Relaxed structures: Ru2Al3

A uniaxial stress strained Ru2Al3 along [100]. Positive strain is tensile. The atoms and the rest of the lattice relaxed, so that the only stress is the imposed one.

Ru2Al3 (I4/mmm), relaxed in r2SCAN+rVV10+SOC (our DFT code):
{"group": "I4/mmm", "cell": {"a": 3.073, "c": 14.236}, "sites": [["Al", "2a", 0, 0, 0], ["Al", "4e", 0, 0, 0.194], ["Ru", "4e", 0, 0, 0.3941]]}

Ru2Al3 (I4/mmm), -2% uniaxial strain along [100], relaxed in r2SCAN (our DFT code):
{"group": "Immm", "cell": {"a": 3.017, "b": 3.096, "c": 14.349}, "sites": [["Al", "2b", 0, 0.5, 0.5], ["Al", "4j", 0, 0.5, 0.3064], ["Ru", "4j", 0, 0.5, 0.1056]]}

Ru2Al3 (I4/mmm), -2% uniaxial strain along [100], relaxed in PBEsol (our DFT code):
{"group": "Immm", "cell": {"a": 3.013, "b": 3.092, "c": 14.327}, "sites": [["Al", "2b", 0, 0.5, 0.5], ["Al", "4j", 0, 0.5, 0.3066], ["Ru", "4j", 0, 0.5, 0.1054]]}

Ru2Al3 (I4/mmm), -2% uniaxial strain along [100], relaxed in LDA (VASP):
{"group": "Immm", "cell": {"a": 2.999, "b": 3.077, "c": 14.236}, "sites": [["Al", "2b", 0, 0.5, 0.5], ["Al", "4j", 0, 0.5, 0.3065], ["Ru", "4j", 0, 0.5, 0.1055]]}

Ru2Al3 (I4/mmm), -2% uniaxial strain along [100], relaxed in r2SCAN+rVV10+SOC (our DFT code):
{"group": "Immm", "cell": {"a": 3.011, "b": 3.09, "c": 14.319}, "sites": [["Al", "2a", 0, 0, 0], ["Al", "4i", 0, 0, 0.1937], ["Ru", "4i", 0, 0, 0.3945]]}

Ru2Al3 (I4/mmm), -2% uniaxial strain along [100], relaxed in r2SCAN-L (VASP):
{"group": "Immm", "cell": {"a": 3.027, "b": 3.108, "c": 14.311}, "sites": [["Al", "2b", 0, 0.5, 0.5], ["Al", "4j", 0, 0.5, 0.3054], ["Ru", "4j", 0, 0.5, 0.1059]]}

Ru2Al3 (I4/mmm), -2% uniaxial strain along [100], relaxed in HSE06 (our DFT code):
{"group": "Immm", "cell": {"a": 3.004, "b": 3.08, "c": 14.359}, "sites": [["Al", "2a", 0, 0, 0], ["Al", "4i", 0, 0, 0.1925], ["Ru", "4i", 0, 0, 0.3943]]}

Ru2Al3 (I4/mmm), -1% uniaxial strain along [100], relaxed in r2SCAN (our DFT code):
{"group": "Immm", "cell": {"a": 3.048, "b": 3.087, "c": 14.307}, "sites": [["Al", "2b", 0, 0.5, 0.5], ["Al", "4j", 0, 0.5, 0.3063], ["Ru", "4j", 0, 0.5, 0.1058]]}

Ru2Al3 (I4/mmm), -1% uniaxial strain along [100], relaxed in PBEsol (our DFT code):
{"group": "Immm", "cell": {"a": 3.044, "b": 3.083, "c": 14.282}, "sites": [["Al", "2b", 0, 0.5, 0.5], ["Al", "4j", 0, 0.5, 0.3064], ["Ru", "4j", 0, 0.5, 0.1056]]}

Ru2Al3 (I4/mmm), -1% uniaxial strain along [100], relaxed in LDA (VASP):
{"group": "Immm", "cell": {"a": 3.029, "b": 3.069, "c": 14.191}, "sites": [["Al", "2b", 0, 0.5, 0.5], ["Al", "4j", 0, 0.5, 0.3063], ["Ru", "4j", 0, 0.5, 0.1057]]}

Ru2Al3 (I4/mmm), -1% uniaxial strain along [100], relaxed in r2SCAN+rVV10+SOC (our DFT code):
{"group": "Immm", "cell": {"a": 3.042, "b": 3.081, "c": 14.277}, "sites": [["Al", "2a", 0, 0, 0], ["Al", "4i", 0, 0, 0.1938], ["Ru", "4i", 0, 0, 0.3943]]}

Ru2Al3 (I4/mmm), -1% uniaxial strain along [100], relaxed in r2SCAN-L (VASP):
{"group": "Immm", "cell": {"a": 3.058, "b": 3.098, "c": 14.272}, "sites": [["Al", "2a", 0, 0, 0], ["Al", "4i", 0, 0, 0.1947], ["Ru", "4i", 0, 0, 0.3939]]}

Ru2Al3 (I4/mmm), -1% uniaxial strain along [100], relaxed in HSE06 (our DFT code):
{"group": "Immm", "cell": {"a": 3.035, "b": 3.073, "c": 14.314}, "sites": [["Al", "2b", 0, 0.5, 0.5], ["Al", "4j", 0, 0.5, 0.3073], ["Ru", "4j", 0, 0.5, 0.1059]]}

Ru2Al3 (I4/mmm), +1% uniaxial strain along [100], relaxed in r2SCAN (our DFT code):
{"group": "Immm", "cell": {"a": 3.07, "b": 3.109, "c": 14.228}, "sites": [["Al", "2b", 0, 0.5, 0.5], ["Al", "4j", 0, 0.5, 0.3059], ["Ru", "4j", 0, 0.5, 0.1061]]}

Ru2Al3 (I4/mmm), +1% uniaxial strain along [100], relaxed in PBEsol (our DFT code):
{"group": "Immm", "cell": {"a": 3.066, "b": 3.106, "c": 14.198}, "sites": [["Al", "2b", 0, 0.5, 0.5], ["Al", "4j", 0, 0.5, 0.3061], ["Ru", "4j", 0, 0.5, 0.106]]}

Ru2Al3 (I4/mmm), +1% uniaxial strain along [100], relaxed in LDA (VASP):
{"group": "Immm", "cell": {"a": 3.052, "b": 3.091, "c": 14.108}, "sites": [["Al", "2a", 0, 0, 0], ["Al", "4i", 0, 0, 0.194], ["Ru", "4i", 0, 0, 0.394]]}

Ru2Al3 (I4/mmm), +1% uniaxial strain along [100], relaxed in r2SCAN+rVV10+SOC (our DFT code):
{"group": "Immm", "cell": {"a": 3.065, "b": 3.104, "c": 14.196}, "sites": [["Al", "2a", 0, 0, 0], ["Al", "4i", 0, 0, 0.1942], ["Ru", "4i", 0, 0, 0.394]]}

Ru2Al3 (I4/mmm), +1% uniaxial strain along [100], relaxed in r2SCAN-L (VASP):
{"group": "Immm", "cell": {"a": 3.079, "b": 3.119, "c": 14.198}, "sites": [["Al", "2b", 0, 0.5, 0.5], ["Al", "4j", 0, 0.5, 0.3051], ["Ru", "4j", 0, 0.5, 0.1064]]}

Ru2Al3 (I4/mmm), +1% uniaxial strain along [100], relaxed in HSE06 (our DFT code):
{"group": "Immm", "cell": {"a": 3.058, "b": 3.096, "c": 14.231}, "sites": [["Al", "2a", 0, 0, 0], ["Al", "4i", 0, 0, 0.1931], ["Ru", "4i", 0, 0, 0.3937]]}

Ru2Al3 (I4/mmm), +2% uniaxial strain along [100], relaxed in r2SCAN (our DFT code):
{"group": "Immm", "cell": {"a": 3.061, "b": 3.14, "c": 14.19}, "sites": [["Al", "2b", 0, 0.5, 0.5], ["Al", "4j", 0, 0.5, 0.3057], ["Ru", "4j", 0, 0.5, 0.1063]]}

Ru2Al3 (I4/mmm), +2% uniaxial strain along [100], relaxed in PBEsol (our DFT code):
{"group": "Immm", "cell": {"a": 3.058, "b": 3.136, "c": 14.159}, "sites": [["Al", "2b", 0, 0.5, 0.5], ["Al", "4j", 0, 0.5, 0.3059], ["Ru", "4j", 0, 0.5, 0.1061]]}

Ru2Al3 (I4/mmm), +2% uniaxial strain along [100], relaxed in LDA (VASP):
{"group": "Immm", "cell": {"a": 3.043, "b": 3.121, "c": 14.069}, "sites": [["Al", "2b", 0, 0.5, 0.5], ["Al", "4j", 0, 0.5, 0.3058], ["Ru", "4j", 0, 0.5, 0.1061]]}

Ru2Al3 (I4/mmm), +2% uniaxial strain along [100], relaxed in r2SCAN+rVV10+SOC (our DFT code):
{"group": "Immm", "cell": {"a": 3.056, "b": 3.134, "c": 14.157}, "sites": [["Al", "2b", 0, 0.5, 0.5], ["Al", "4j", 0, 0.5, 0.3057], ["Ru", "4j", 0, 0.5, 0.1062]]}

Ru2Al3 (I4/mmm), +2% uniaxial strain along [100], relaxed in r2SCAN-L (VASP):
{"group": "Immm", "cell": {"a": 3.069, "b": 3.15, "c": 14.162}, "sites": [["Al", "2a", 0, 0, 0], ["Al", "4i", 0, 0, 0.1951], ["Ru", "4i", 0, 0, 0.3935]]}

Ru2Al3 (I4/mmm), +2% uniaxial strain along [100], relaxed in HSE06 (our DFT code):
{"group": "Immm", "cell": {"a": 3.051, "b": 3.127, "c": 14.19}, "sites": [["Al", "2a", 0, 0, 0], ["Al", "4i", 0, 0, 0.1934], ["Ru", "4i", 0, 0, 0.3936]]}

Ru2Al3 (I4/mmm), +2% uniaxial strain along [100], other dimensions held, relaxed in r2SCAN (our DFT code):
{"group": "Immm", "cell": {"a": 3.078, "b": 3.14, "c": 14.267}, "sites": [["Al", "2a", 0, 0, 0], ["Al", "4i", 0, 0, 0.1939], ["Ru", "4i", 0, 0, 0.3937]]}

Ru2Al3 (I4/mmm), +2% uniaxial strain along [100], other dimensions held, relaxed in PBEsol (our DFT code):
{"group": "Immm", "cell": {"a": 3.075, "b": 3.136, "c": 14.239}, "sites": [["Al", "2b", 0, 0.5, 0.5], ["Al", "4j", 0, 0.5, 0.3062], ["Ru", "4j", 0, 0.5, 0.1061]]}

Ru2Al3 (I4/mmm), +2% uniaxial strain along [100], other dimensions held, relaxed in LDA (VASP):
{"group": "Immm", "cell": {"a": 3.06, "b": 3.121, "c": 14.149}, "sites": [["Al", "2b", 0, 0.5, 0.5], ["Al", "4j", 0, 0.5, 0.3061], ["Ru", "4j", 0, 0.5, 0.1061]]}

Ru2Al3 (I4/mmm), +2% uniaxial strain along [100], other dimensions held, relaxed in r2SCAN+rVV10+SOC (our DFT code):
{"group": "Immm", "cell": {"a": 3.073, "b": 3.134, "c": 14.236}, "sites": [["Al", "2b", 0, 0.5, 0.5], ["Al", "4j", 0, 0.5, 0.306], ["Ru", "4j", 0, 0.5, 0.1062]]}

Ru2Al3 (I4/mmm), +2% uniaxial strain along [100], other dimensions held, relaxed in r2SCAN-L (VASP):
{"group": "Immm", "cell": {"a": 3.088, "b": 3.15, "c": 14.235}, "sites": [["Al", "2b", 0, 0.5, 0.5], ["Al", "4j", 0, 0.5, 0.3052], ["Ru", "4j", 0, 0.5, 0.1065]]}

Ru2Al3 (I4/mmm), +2% uniaxial strain along [100], other dimensions held, relaxed in HSE06 (our DFT code):
{"group": "Immm", "cell": {"a": 3.065, "b": 3.127, "c": 14.272}, "sites": [["Al", "2a", 0, 0, 0], ["Al", "4i", 0, 0, 0.193], ["Ru", "4i", 0, 0, 0.3936]]}
